Relaxed structures: La3Pt2NiSn3

Films of La3Pt2NiSn3 with (10-10) faces were cut to different thicknesses. Each has the bulk's composition, and bare surfaces. Indices refer to the conventional cell of the ordered crystal (P-62m). The in-plane lattice was held at the bulk's, and all atoms relaxed.

La3Pt2NiSn3 (P-62m), relaxed in PBEsol:
{"group": "P-62m", "cell": {"a": 7.588, "c": 4.077}, "sites": [["La", "3f", 0, 0.5874, 0], ["Ni", "1a", 0, 0, 0], ["Pt", "2d", "1/3", "2/3", 0.5], ["Sn", "3g", 0, 0.2396, 0.5]]}

La3Pt2NiSn3 (P-62m), relaxed in r2SCAN+rVV10:
{"group": "P-62m", "cell": {"a": 7.648, "c": 4.096}, "sites": [["La", "3f", 0, 0.5868, 0], ["Ni", "1a", 0, 0, 0], ["Pt", "2d", "1/3", "2/3", 0.5], ["Sn", "3g", 0, 0.238, 0.5]]}

The (10-10) surface of La3Pt2NiSn3 (P-62m), 6.6 Å film, relaxed in r2SCAN:
9
Lattice="7.69 0 0 0 4.1099 0 0 0 18.4263" pbc="T T F"
La 5.469 0 6.619
Pt 7.595 2.055 7.312
Sn 2.925 2.055 7.448
La 0.842 0 9.213
Ni 3.913 0 9.213
Sn 5.561 2.055 9.213
Sn 2.925 2.055 10.978
Pt 7.595 2.055 11.115
La 5.469 0 11.808

The (10-10) surface of La3Pt2NiSn3 (P-62m), 6.6 Å film, relaxed in PBEsol:
9
Lattice="7.5882 0 0 0 4.0767 0 0 0 18.4263" pbc="T T F"
La 5.415 0 6.652
Pt 7.513 2.038 7.301
Sn 2.87 2.038 7.509
La 0.783 0 9.213
Ni 3.846 0 9.213
Sn 5.509 2.038 9.213
Sn 2.87 2.038 10.918
Pt 7.513 2.038 11.126
La 5.415 0 11.775

The (10-10) surface of La3Pt2NiSn3 (P-62m), 6.6 Å film, relaxed in r2SCAN+rVV10:
9
Lattice="7.6476 0 0 0 4.0964 0 0 0 18.4263" pbc="T T F"
La 5.442 0 6.618
Pt 7.561 2.048 7.313
Sn 2.905 2.048 7.459
La 0.827 0 9.213
Ni 3.886 0 9.213
Sn 5.533 2.048 9.213
Sn 2.905 2.048 10.967
Pt 7.561 2.048 11.114
La 5.442 0 11.808

The (10-10) surface of La3Pt2NiSn3 (P-62m), 13.1 Å film, relaxed in r2SCAN:
18
Lattice="7.69 0 0 0 4.1099 0 0 0 25.0004" pbc="T T F"
La 5.469 0 6.615
Pt 7.591 2.055 7.203
Sn 2.928 2.055 7.46
La 0.726 0 9.129
Ni 3.867 0 9.241
Sn 5.634 2.055 9.239
Sn 2.931 2.055 10.738
Pt 7.689 2.055 11.361
La 5.459 0 11.961
La 1.614 0 13.039
Pt 3.844 2.055 13.64
Sn 6.776 2.055 14.262
Ni 0.022 0 15.759
Sn 1.789 2.055 15.762
La 4.571 0 15.872
Sn 6.773 2.055 17.54
Pt 3.746 2.055 17.797
La 1.624 0 18.386

The (10-10) surface of La3Pt2NiSn3 (P-62m), 13.1 Å film, relaxed in PBEsol:
18
Lattice="7.5882 0 0 0 4.0767 0 0 0 25.0004" pbc="T T F"
La 5.416 0 6.684
Pt 7.51 2.038 7.266
Sn 2.882 2.038 7.512
La 0.71 0 9.181
Ni 3.805 0 9.284
Sn 5.568 2.038 9.28
Sn 2.879 2.038 10.775
Pt 7.586 2.038 11.384
La 5.379 0 11.96
La 1.585 0 13.041
Pt 3.792 2.038 13.617
Sn 6.673 2.038 14.225
Ni 0.011 0 15.716
Sn 1.774 2.038 15.72
La 4.505 0 15.819
Sn 6.676 2.038 17.489
Pt 3.716 2.038 17.734
La 1.622 0 18.316

The (10-10) surface of La3Pt2NiSn3 (P-62m), 13.1 Å film, relaxed in r2SCAN+rVV10:
18
Lattice="7.6476 0 0 0 4.0964 0 0 0 25.0004" pbc="T T F"
La 5.444 0 6.628
Pt 7.556 2.048 7.228
Sn 2.908 2.048 7.479
La 0.719 0 9.15
Ni 3.845 0 9.259
Sn 5.604 2.048 9.252
Sn 2.913 2.048 10.751
Pt 7.646 2.048 11.369
La 5.426 0 11.962
La 1.602 0 13.039
Pt 3.822 2.048 13.632
Sn 6.736 2.048 14.249
Ni 0.021 0 15.741
Sn 1.781 2.048 15.748
La 4.543 0 15.851
Sn 6.732 2.048 17.521
Pt 3.733 2.048 17.773
La 1.62 0 18.372

The (10-10) surface of La3Pt2NiSn3 (P-62m), 19.7 Å film, relaxed in r2SCAN:
27
Lattice="7.69 0 0 0 4.1099 0 0 0 31.5745" pbc="T T F"
La 5.469 0 6.572
Pt 7.589 2.055 7.152
Sn 2.921 2.055 7.425
La 0.724 0 9.083
Ni 3.871 0 9.221
Sn 5.629 2.055 9.196
Sn 2.924 2.055 10.705
Pt 0.001 2.055 11.322
La 5.446 0 11.905
La 1.608 0 13.011
Pt 3.847 2.055 13.569
Sn 6.79 2.055 14.211
La 4.504 0 15.787
Ni 7.688 0 15.787
Sn 1.829 2.055 15.787
Sn 6.79 2.055 17.363
Pt 3.847 2.055 18.006
La 1.608 0 18.563
La 5.446 0 19.669
Pt 0.001 2.055 20.252
Sn 2.924 2.055 20.869
Ni 3.871 0 22.353
Sn 5.629 2.055 22.379
La 0.724 0 22.492
Sn 2.921 2.055 24.15
Pt 7.589 2.055 24.423
La 5.469 0 25.003

The (10-10) surface of La3Pt2NiSn3 (P-62m), 19.7 Å film, relaxed in PBEsol:
27
Lattice="7.5882 0 0 0 4.0767 0 0 0 31.5745" pbc="T T F"
La 5.416 0 6.683
Pt 7.509 2.038 7.26
Sn 2.879 2.038 7.52
La 0.71 0 9.18
Ni 3.81 0 9.302
Sn 5.567 2.038 9.281
Sn 2.874 2.038 10.784
Pt 7.587 2.038 11.393
La 5.365 0 11.949
La 1.582 0 13.055
Pt 3.796 2.038 13.601
Sn 6.689 2.038 14.217
La 4.448 0 15.787
Ni 7.582 0 15.787
Sn 1.815 2.038 15.787
Sn 6.689 2.038 17.358
Pt 3.796 2.038 17.974
La 1.582 0 18.52
La 5.365 0 19.625
Pt 7.587 2.038 20.181
Sn 2.874 2.038 20.791
Ni 3.81 0 22.272
Sn 5.567 2.038 22.293
La 0.71 0 22.395
Sn 2.879 2.038 24.054
Pt 7.509 2.038 24.314
La 5.416 0 24.891

The (10-10) surface of La3Pt2NiSn3 (P-62m), 19.7 Å film, relaxed in r2SCAN+rVV10:
27
Lattice="7.6476 0 0 0 4.0964 0 0 0 31.5745" pbc="T T F"
La 5.442 0 6.603
Pt 7.555 2.048 7.195
Sn 2.901 2.048 7.462
La 0.717 0 9.123
Sn 5.6 2.048 9.227
Ni 3.848 0 9.253
Sn 2.906 2.048 10.735
Pt 0 2.048 11.349
La 5.414 0 11.924
La 1.598 0 13.028
Pt 3.826 2.048 13.581
Sn 6.751 2.048 14.216
La 4.481 0 15.787
Ni 7.647 0 15.787
Sn 1.822 2.048 15.787
Sn 6.751 2.048 17.358
Pt 3.826 2.048 17.993
La 1.598 0 18.546
La 5.414 0 19.65
Pt 0 2.048 20.225
Sn 2.906 2.048 20.84
Ni 3.848 0 22.321
Sn 5.6 2.048 22.347
La 0.717 0 22.452
Sn 2.901 2.048 24.113
Pt 7.555 2.048 24.379
La 5.442 0 24.972
